Relaxed structures: In2GaAlN4

One point defect at a time was put into In2GaAlN4: Al-on-Ga antisite; N interstitial; Ga interstitial. The perfect cell has 32 atoms. Its lattice was held, and the atoms relaxed.

A neutral Al-on-Ga antisite in In2GaAlN4 (I-4), 32-atom cell, relaxed in PBE:
{"group": "I-4", "cell": {"a": 6.762, "c": 18.747}, "sites": [["Al", "2a", 0, 0, 0], ["Al", "8g", 0.2488, 0.7507, 0.1244], ["Ga", "2b", 0, 0, 0.5], ["Ga", "2c", 0, 0.5, 0.25], ["Ga", "2d", 0, 0.5, 0.75], ["In", "4e", 0, 0, 0.251], ["In", "4f", 0, 0.5, 0.0002], ["In", "8g", 0.2484, 0.2486, 0.1244], ["N", "8g", 0.0236, 0.2692, 0.3147], ["N", "8g", 0.0237, 0.7678, 0.5639], ["N", "8g", 0.0244, 0.2672, 0.8138], ["N", "8g", 0.0248, 0.7743, 0.0619]]}

A neutral N interstitial in In2GaAlN4 (I-4), 32-atom cell, spin-polarized, relaxed in PBE:
33
Lattice="4.7816 4.7816 0 -4.7816 4.7816 0 0 4.7816 9.3737" pbc="T T T"
In 2.284 7.241 0.176
Ga 0.203 9.479 0.247
N -0.961 3.568 1.192
N 0.912 5.971 1.243
N -3.625 6.031 1.285
N -0.947 8.268 1.3
Al 0.04 2.396 2.321
In 2.375 4.757 2.277
In -2.286 4.791 2.433
Al -0.003 7.12 2.427
N 3.59 6.189 3.371
N 1.165 3.4 3.475
N 1.194 8.159 3.477
N -1.133 6.171 3.601
Ga 2.426 7.143 4.626
In -0.08 9.566 4.552
In 0.038 4.758 4.734
Ga -2.426 7.182 4.679
N 1.467 5.937 5.849
N -1.422 8.434 5.825
N 3.36 8.374 5.844
N 1.245 10.738 5.752
Al 2.231 9.551 6.821
In 0.093 7.265 6.851
Al -2.367 9.568 7.029
In -0.014 11.971 7.024
N -1.386 5.968 7.63
N 1.224 8.586 8.131
N -3.545 8.572 8.193
N -1.219 10.572 8.167
N 3.469 10.337 8.92
Ga -0.009 9.567 9.346
In 2.444 7.226 9.356

A neutral Ga interstitial in In2GaAlN4 (I-4), 32-atom cell, relaxed in PBE:
33
Lattice="4.7816 4.7816 0 -4.7816 4.7816 0 0 4.7816 9.3737" pbc="T T T"
Ga 0.241 2.098 0.131
Ga -0.056 9.251 0.053
N -0.904 3.442 1.129
N 0.967 5.971 1.231
N -1.104 8.161 1.207
N -4.203 5.656 1.584
In -2.413 4.741 2.343
In 2.386 4.739 2.332
Al -0.03 7.114 2.365
Al -0.108 2.334 2.601
N 1.138 3.394 3.495
N -1.189 6.136 3.461
N 1.129 8.124 3.498
N 3.466 6.159 3.614
Ga -2.368 7.205 4.613
In 0.001 4.81 4.679
Ga 2.324 7.2 4.747
In -0.009 9.564 4.654
N -1.442 8.422 5.846
N 1.452 10.773 5.753
N 1.358 5.959 5.916
N 3.395 8.432 5.882
In 0.05 7.318 6.911
Al 2.474 9.714 6.931
In 0.061 11.941 6.876
Al -2.412 9.575 7.012
N 1.253 8.879 7.995
N -1.147 10.542 8.039
N -3.571 8.543 8.15
N -1.162 5.82 8.251
In 2.548 7.3 9.002
Ga 0.032 9.656 9.301
In 2.249 11.922 9.371
